Relaxed structures: MgZnTe2

Films of MgZnTe2 were cut with (001) or (100) faces. Each has the bulk's composition, and bare surfaces. Indices refer to the conventional cell of the ordered crystal (Pnma). The in-plane lattice was held at the bulk's, and all atoms relaxed.

MgZnTe2 (Pnma), relaxed in HSE06:
{"group": "Pnma", "cell": {"a": 11.279, "b": 4.477, "c": 11.575}, "sites": [["Mg", "4c", 0.0368, 0.25, 0.8738], ["Te", "4c", 0.0243, 0.75, 0.3582], ["Te", "4c", 0.1512, 0.75, 0.9615], ["Zn", "4c", 0.1162, 0.25, 0.4507]]}

The (001) surface of MgZnTe2 (Pnma), 11.5 Å film, relaxed in HSE06:
16
Lattice="11.2789 0 0 0 4.4772 0 0 0 22.0156" pbc="T T F"
Te 5.469 1.119 6.242
Mg 0.419 1.119 7.111
Zn 4.522 3.358 7.315
Te 1.791 3.358 7.642
Zn 6.73 1.119 8.548
Te 9.47 1.119 8.634
Mg 10.821 3.358 9.618
Te 5.894 3.358 9.755
Te 0.255 3.358 12.261
Mg 5.181 3.358 12.398
Te 3.83 1.119 13.381
Zn 1.09 1.119 13.468
Te 7.431 3.358 14.374
Zn 10.162 3.358 14.701
Mg 6.058 1.119 14.904
Te 11.108 1.119 15.773

The (001) surface of MgZnTe2 (Pnma), 11.5 Å film, relaxed in PBEsol:
16
Lattice="11.1986 0 0 0 4.4219 0 0 0 22.0156" pbc="T T F"
Te 5.418 1.105 6.26
Mg 0.422 1.105 7.127
Zn 4.498 3.316 7.358
Te 1.818 3.316 7.718
Zn 6.675 1.105 8.543
Te 9.368 1.105 8.62
Mg 10.742 3.316 9.621
Te 5.852 3.316 9.749
Te 0.253 3.316 12.267
Mg 5.142 3.316 12.394
Te 3.769 1.105 13.395
Zn 1.076 1.105 13.473
Te 7.418 3.316 14.298
Zn 10.098 3.316 14.658
Mg 6.022 1.105 14.889
Te 11.018 1.105 15.756

The (001) surface of MgZnTe2 (Pnma), 11.5 Å film, relaxed in r2SCAN:
16
Lattice="11.2397 0 0 0 4.4583 0 0 0 22.0156" pbc="T T F"
Te 5.454 1.115 6.242
Mg 0.435 1.115 7.125
Zn 4.522 3.344 7.324
Te 1.813 3.344 7.677
Zn 6.69 1.115 8.552
Te 9.414 1.115 8.607
Mg 10.765 3.344 9.609
Te 5.866 3.344 9.765
Te 0.246 3.344 12.251
Mg 5.145 3.344 12.407
Te 3.794 1.115 13.409
Zn 1.07 1.115 13.463
Te 7.433 3.344 14.338
Zn 10.142 3.344 14.692
Mg 6.055 1.115 14.89
Te 11.074 1.115 15.773

The (100) surface of MgZnTe2 (Pnma), 11.2 Å film, relaxed in HSE06:
16
Lattice="4.4772 0 0 0 11.5734 0 0 0 22.0278" pbc="T T F"
Te 1.119 5.336 6.171
Mg 3.358 4.437 7.444
Zn 3.358 11.017 7.541
Te 1.119 9.828 8.006
Mg 1.119 6.974 8.379
Te 3.358 1.799 8.602
Zn 1.119 0.734 9.668
Te 3.358 6.17 9.807
Te 1.119 0.383 12.221
Zn 3.358 6.521 12.36
Te 1.119 7.585 13.426
Mg 3.358 1.187 13.649
Te 3.358 4.041 14.022
Zn 1.119 5.23 14.486
Mg 1.119 10.224 14.583
Te 3.358 11.122 15.856

The (100) surface of MgZnTe2 (Pnma), 11.2 Å film, relaxed in PBEsol:
16
Lattice="4.4219 0 0 0 11.5361 0 0 0 22.0278" pbc="T T F"
Te 1.105 5.363 6.171
Mg 3.316 4.43 7.462
Zn 3.316 11.014 7.6
Te 1.105 9.804 8.051
Mg 1.105 6.946 8.416
Te 3.316 1.811 8.647
Zn 1.105 0.674 9.646
Te 3.316 6.102 9.846
Te 1.105 0.334 12.182
Zn 3.316 6.442 12.382
Te 1.105 7.58 13.381
Mg 3.316 1.178 13.612
Te 3.316 4.036 13.976
Zn 1.105 5.246 14.428
Mg 1.105 10.198 14.566
Te 3.316 11.131 15.857

The (100) surface of MgZnTe2 (Pnma), 11.2 Å film, relaxed in r2SCAN:
16
Lattice="4.4583 0 0 0 11.5647 0 0 0 22.0278" pbc="T T F"
Te 1.115 5.346 6.161
Mg 3.344 4.438 7.436
Zn 3.344 11.007 7.617
Te 1.115 9.81 8.036
Mg 1.115 6.96 8.391
Te 3.344 1.812 8.615
Zn 1.115 0.75 9.672
Te 3.344 6.136 9.825
Te 1.115 0.354 12.203
Zn 3.344 6.532 12.356
Te 1.115 7.594 13.412
Mg 3.344 1.177 13.636
Te 3.344 4.027 13.992
Zn 1.115 5.225 14.411
Mg 1.115 10.221 14.592
Te 3.344 11.129 15.866
